Relaxed structures: CrSi2

Films of CrSi2 with (0001) faces were cut to different thicknesses. Each has the bulk's composition, and bare surfaces. The in-plane lattice was held at the bulk's, and all atoms relaxed.

The (0001) surface of CrSi2 (P6422), 6.4 Å film, relaxed in PBE (VASP) (doubtful):
9
Lattice="4.4048 0 0 -2.2024 3.8147 0 0 0 17.2411" pbc="T T F"
Si 1.114 0.672 6.445
Si 1.088 3.143 6.445
Cr -1.101 1.907 6.666
Si 3.338 0.616 8.621
Cr 1.101 1.907 8.621
Si -1.135 3.199 8.621
Cr 2.202 0 10.575
Si 0.025 1.301 10.796
Si 2.178 2.514 10.796

The (0001) surface of CrSi2 (P6422), 8.5 Å film, relaxed in PBE (VASP) (doubtful):
12
Lattice="4.4048 0 0 -2.2024 3.8147 0 0 0 19.3616" pbc="T T F"
Si 1.108 0.678 6.45
Si 1.094 3.137 6.45
Cr -1.101 1.907 6.672
Si 3.316 0.609 8.617
Cr 1.101 1.907 8.646
Si -1.113 3.205 8.617
Cr 2.202 0 10.716
Si 0.017 1.248 10.744
Si 2.186 2.567 10.744
Cr -1.101 1.907 12.689
Si 1.141 0.621 12.912
Si 1.062 3.194 12.912

The (0001) surface of CrSi2 (P6422), 10.6 Å film, relaxed in PBE (VASP) (doubtful):
15
Lattice="4.4048 0 0 -2.2024 3.8147 0 0 0 21.4822" pbc="T T F"
Si 1.108 0.68 6.449
Si 1.095 3.135 6.449
Cr -1.101 1.907 6.672
Si 3.313 0.604 8.615
Si -1.11 3.211 8.615
Cr 1.101 1.907 8.655
Cr 2.202 0 10.741
Si 0 1.265 10.741
Si 2.202 2.549 10.741
Cr -1.101 1.907 12.827
Si 1.092 0.604 12.867
Si 1.11 3.211 12.867
Cr 1.101 1.907 14.81
Si 3.297 0.68 15.033
Si -1.095 3.135 15.033

The (0001) surface of CrSi2 (P6422), 12.7 Å film, relaxed in PBE (VASP) (doubtful):
18
Lattice="4.4048 0 0 -2.2024 3.8147 0 0 0 23.6027" pbc="T T F"
Si 1.106 0.68 6.452
Si 1.096 3.135 6.452
Cr -1.101 1.907 6.675
Si 3.312 0.602 8.617
Si -1.109 3.212 8.617
Cr 1.101 1.907 8.655
Cr 2.202 0 10.75
Si -0.006 1.266 10.74
Si 2.208 2.549 10.74
Si 1.099 0.628 12.862
Cr -1.101 1.907 12.853
Si 1.103 3.186 12.862
Cr 1.101 1.907 14.948
Si 3.337 0.646 14.985
Si -1.134 3.169 14.985
Cr 2.202 0 16.927
Si 0.036 1.298 17.151
Si 2.167 2.517 17.151
